Monoclinic Mg2AgGaSe3S from first principles

Mg2AgGaSe3S was derived from Mg2AgGaS4 (I-42m) by replacing 75% of the S by Se in an ordered pattern.

How was it computed?
HSE06: hybrid DFT (VASP), gave the structure
r2SCAN: meta-GGA DFT (VASP), relaxed for itself
SevenNet-l3i5: machine-learned potential, relaxed for itself

Computing times, on virtual CPUs of a shared Intel Xeon server
Method | k-points | One run
HSE06 (VASP) | 2×2×2 | 5.4 min on 1 CPU
r2SCAN (VASP) | 6×6×6 | 4.3 min on 2 CPUs
TASK (VASP) | 6×6×6 | 6.5 min on 1 CPU
SevenNet-l3i5 | n/a | under 1 s on 1 CPU
One run is the wall time to compute the 8-atom cell from scratch, at fixed geometry with those k-points, plus any analysis of its bands, orbitals and charges, which differs between methods. Semilocal runs correct the energies, forces and stresses of HSE06 (VASP) for a coarse k-mesh, and a single run's time leaves them out.

The formation energy's elemental references include the S8 molecule. Optical values are for the mean permittivity over polarisations, from direct transitions, broadened by 0.1 eV or more, and lack excitons, local fields and phonons. They have a k-mesh of their own (10×10×10), which can leave them a few per cent off. For HSE06 they come from its own bands, often on a coarser mesh. The onset of absorption is not the band gap. In tests on known crystals, it was typically 23% too low in PBEsol and 8% too low in r2SCAN, but 9% too high with the hybrid HSE06. In tests on transparent crystals, the index at 589 nm was typically 11% too high in PBEsol and 6% too high in r2SCAN, and 3 or 4% off with the hybrid HSE06. The HSE06 k-mesh is coarse, which can put its gap about 0.1 eV off.

Where are the atoms?
{"space_group": "Cm (No. 8)", "abc_angstrom": [8.398, 8.406, 6.972], "angles": [90, 126.49, 90], "sites": [["Mg", "4b", 0.4953, 0.2421, 0.4915], ["Se", "2a", 0.8527, 0, 0.2474], ["Se", "4b", 0.3742, 0.2331, 0.7531], ["S", "2a", 0.3964, 0, 0.248], ["Ga", "2a", 0.4951, 0, 0.0029], ["Ag", "2a", 0.0167, 0, 0.0125]]}

What does the calculation predict?
Property | HSE06 | r2SCAN | SevenNet-l3i5
Band gap (eV) | 2.71 | 2.14 | n/a
Formation energy (eV/atom) | −1.022 | −1.036 | −0.870
Volume per atom (Å³) | 24.73 | 24.60 | 25.41
Onset of strong absorption (10 per μm), in eV | 3.77 | 3.11 | n/a
Reflectance at 589 nm (%) | 16.3 | 19.9 | n/a
Refractive index at 589 nm | 2.35 | 2.61 | n/a

In HSE06 the gap is direct; the valence edge is mainly Se p and Ag d.

What is known of its stability?
At 0 K, PBEsol in the program VASP finds no imaginary vibration at the zone centre. Its HSE06 energy of mixing from Mg2AgGaS4 and Mg2AgGaSe4 in the I-42m structure is +3 meV/atom.